Computed properties of Ti3Cu2NiGa2Al (Amm2)

Ti3Cu2NiGa2Al was built from Ti3Ir2NiGa2Al (Amm2) by replacing Ir by Cu.

Method
VASP relaxed the cell in r2SCAN, with PBE PAW potentials (Al, Ti_sv, Ni, Cu, Ga_d), a 500 eV cutoff, Gaussian smearing of 0.1 eV. That geometry also served for BEEF-vdW (VASP). A copy was also relaxed with PBEsol (VASP) and the machine-learned potential SevenNet-0.

Computing times, on virtual CPUs of a shared Intel Xeon server
Method | k-points | One run
r2SCAN (VASP) | 11×5×5 | not given
r2SCAN (GPAW) | 11×5×5 | 2.7 min on 8 CPUs
PBEsol (VASP) | 11×5×5 | not given
BEEF-vdW (VASP) | 11×5×5 | not given
SevenNet-0 | n/a | under 1 s on 1 CPU
One run is the wall time to compute the 9-atom cell from scratch, at fixed geometry with those k-points, plus any analysis of its bands, orbitals and charges, which differs between methods.

The properties listed below are for a state with no moment on Ni. BEEF-vdW is a GGA with nonlocal correlation for dispersion forces, fitted with surface chemistry in mind. The density of states is a broadened average over interpolated bands, and can be 20% or more from the value at the Fermi level itself.

Properties
Method | Formation energy (eV/atom) | Volume per atom (Å³) | Bulk modulus (GPa) | Density of states at E_F (states/eV per atom)
r2SCAN | −0.429 | 14.10 | n/a | 0.57
PBEsol | −0.421 | 13.89 | n/a | 0.65
SevenNet-0 | −0.441 | 14.35 | 119 | n/a
BEEF-vdW | n/a | n/a | n/a | 0.65

It has no band gap in r2SCAN, and the states at the Fermi level are mainly Ti d.

Stability
At 0 K, SevenNet-0 finds it unstable, with imaginary vibration in a supercell of 36 atoms (down to 62i cm⁻¹).

Structure
The crystal is orthorhombic, Amm2 (No. 38), with a = 3.092 Å, b = 11.953 Å, c = 6.868 Å. Its sites are Al 2b (1/2, 0, 0.350); Ti 2a (0, 0, 0.999), 4d (0, 0.1948, 0.424); Ni 2a (0, 0, 0.620); Ga 4e (1/2, 0.3626, 0.251); Cu 4e (1/2, 0.1646, 0.118).